Relaxed structures: PdNiSi2

One point defect at a time was put into PdNiSi2: Si vacancy (site 2 of 2); Ni vacancy. The perfect cell has 32 atoms. Its lattice was held, and the atoms relaxed.

A neutral Si vacancy (site 2 of 2) in PdNiSi2 (Pmn21), 32-atom cell, relaxed in PBEsol:
31
Lattice="0 5.3632 5.8254 0 -5.3632 5.8254 6.7821 -5.3632 0" pbc="T T T"
Ni 1.696 -1.386 1.141
Pd 5.055 -4.088 1.829
Si 0.024 -0.397 2.434
Si 1.696 -2.334 3.357
Si 5.173 -2.308 3.37
Ni 3.37 -3.999 4.067
Ni 6.648 -4.042 4.065
Pd 6.734 -6.676 4.716
Pd 3.251 -6.631 4.715
Pd 3.439 -1.313 4.716
Pd 0.14 4.096 4.715
Si 1.696 0.468 5.208
Si 5.012 -4.994 5.352
Si 1.696 -4.886 5.445
Si 5.161 0.369 5.352
Si 0.012 2.298 6.206
Si 3.379 2.298 6.206
Si 0.023 -2.979 6.349
Si 3.368 -2.979 6.349
Ni 1.696 -1.284 6.815
Ni 5.044 -6.739 6.944
Ni 5.13 -1.376 6.944
Pd 1.696 1.273 7.629
Pd 5.118 -4.088 7.655
Pd 1.696 -3.945 7.763
Si 0.064 -0.509 8.24
Si 3.327 -0.509 8.24
Si 3.367 -5.761 8.259
Si 5 -2.308 9.195
Ni 3.525 -4.042 9.891
Ni 0.021 1.364 9.892
